Crystal record: LaSeF (P4/nmm)

The starting structure is a calculated one from the Alexandria database (agm002149345).

Method
The geometry is from r2SCAN (VASP, 520 eV cutoff) under symmetry constraints. Single-point runs followed with the hybrid HSE06 (VASP).

Computing times, on virtual CPUs of a shared AMD EPYC server
Method | k-points | One run
r2SCAN (VASP) | 6×6×4 | 8.4 min on 1 CPU
SCAN+rVV10 (VASP) | 6×6×4 | 5.3 min on 4 CPUs
SCAN0 (VASP) | 4×4×2 | 5.2 min on 4 CPUs
HSE06 (VASP) | 4×4×2 | 5.6 min on 4 CPUs
One run is the wall time to compute the 6-atom cell from scratch, at fixed geometry with those k-points, plus any analysis of its bands, orbitals and charges, which differs between methods.

For the thermal conductivity, force constants were fitted to randomly displaced supercells, with k-meshes of their own, for the phonons' Boltzmann equation with three-phonon, four-phonon and isotope scattering. The crystal is perfect, ordered and at its 0 K volume, and conduction and scattering by electrons are left out. With r2SCAN or PBEsol, half of about 90 measured crystals came within a fifth and nine in ten within a factor of 2, not counting the softest and most anharmonic, for which no value is given. Heat that tunnels between modes is added, by Wigner's formula. Where no program gave Born charges under r2SCAN, PBEsol's were used, which in eleven tests changed a value by up to 4%. A learned potential lacks long-range dipole forces, and is typically 10 to 25% from DFT.

Structure
The crystal is tetragonal (P4/nmm). Its primitive cell in POSCAR format:
LaSeF
1.0
4.1526 0 0
0 4.1526 0
0 0 7.1632
F Se La
2 2 2
Direct
0 0 0
0.5 0.5 0
0.5 0 0.6514
0 0.5 0.3486
0.5 0 0.2183
0 0.5 0.7817

Properties
Property | r2SCAN | HSE06
Band gap (eV) | 1.65 | 2.02
Formation energy (eV/atom) | −3.363 | n/a
Volume per atom (Å³) | 20.59 | n/a
Mean lattice thermal conductivity at 300 K (W/(m K)) | 4.10 | n/a

In r2SCAN the gap is direct; the valence edge is mainly Se p; the conduction edge is mainly La d. SCAN0 typically makes a semiconductor's gap 0.7 eV too wide. The hybrid SCAN0 in the program VASP disagrees on the band gap, giving 2.97 eV. LDA+SOC in the program GPAW disagrees on the band gap, giving 0.96 eV. SCAN in the program GPAW has no result, as it didn't converge within the allowed steps.

Experiment
The measured lattice constant a is 4.138 Å (Univ. Stuttgart thesis, ch. 3.5, author and year not shown), while r2SCAN gives 4.153 Å. The measured lattice constant c is 7.152 Å (Univ. Stuttgart thesis, ch. 3.5, author and year not shown), while r2SCAN gives 7.163 Å. The measured volume per atom is 20.41 Å³ (Univ. Stuttgart thesis, ch. 3.5, author and year not shown), while r2SCAN gives 20.59 Å³. The measured band gap is 2.3 eV (Buyer, 2024), while HSE06 gives 2.02 eV.

Stability
At 0 K, r2SCAN finds no imaginary vibration at the zone centre.